AuAsF4 (Cmmm)

AuAsF4 was built from AgSbF4 (Cmmm; itself made from MgF2 by substitution) by replacing Sb by As, then replacing Ag by Au.

The geometry is from PBEsol (GPAW, 600 eV cutoff) under symmetry constraints. Single-point runs followed with the hybrid HSE06@PBE (GPAW) and r2SCAN (VASP). Values from the machine-learned potential PET-MAD-S 1.6 follow a separate relaxation.

Computing times, on virtual CPUs of a shared server
Method | k-points | One run
PBEsol (GPAW) | 7×7×12 | 4.5 min on 2 CPUs
r2SCAN (VASP) | 7×7×12 | not given
HSE06@PBE (GPAW) | 4×4×7 | 4.8 min on 4 CPUs
PET-MAD-S 1.6 | n/a | under 1 s on 1 CPU
One run is the wall time to compute the 6-atom cell from scratch, at fixed geometry with those k-points, plus any analysis of its bands, orbitals and charges, which differs between methods.

A machine-learned potential finds that this structure, once disturbed, distorts and gains at least 215 meV per atom.

Band gap (eV): PBEsol gives 0.38, HSE06@PBE gives 1.71, r2SCAN gives 0.72
Formation energy (eV/atom): PBEsol gives −1.244, PET-MAD-S 1.6 gives −1.372
Volume per atom (Å³): PBEsol gives 16.36, PET-MAD-S 1.6 gives 16.29
Harmonic-mean electron mass (m_e): PBEsol gives 0.651

In PBEsol the gap is indirect; the valence edge is mainly Au d and F p. Local-orbital PBE in the program CP2K disagrees on the volume per atom, giving 17.82 Å³.

At 0 K, PET-MAD-S 1.6 finds it unstable, with imaginary vibration at the zone centre (down to 279i cm⁻¹).

The crystal is orthorhombic (Cmmm). Its primitive cell in extended XYZ format, in Å:
6
Lattice="3.875 -4.029 0 3.875 4.029 0 0 0 3.1431" pbc="T T T"
F 3.875 1.399 0
F 5.855 0 1.572
F 3.875 -1.399 0
F 1.895 0 1.572
Au 0 0 0
As 3.875 0 1.572

As has 6 F at 1.98 to 2.10 Å.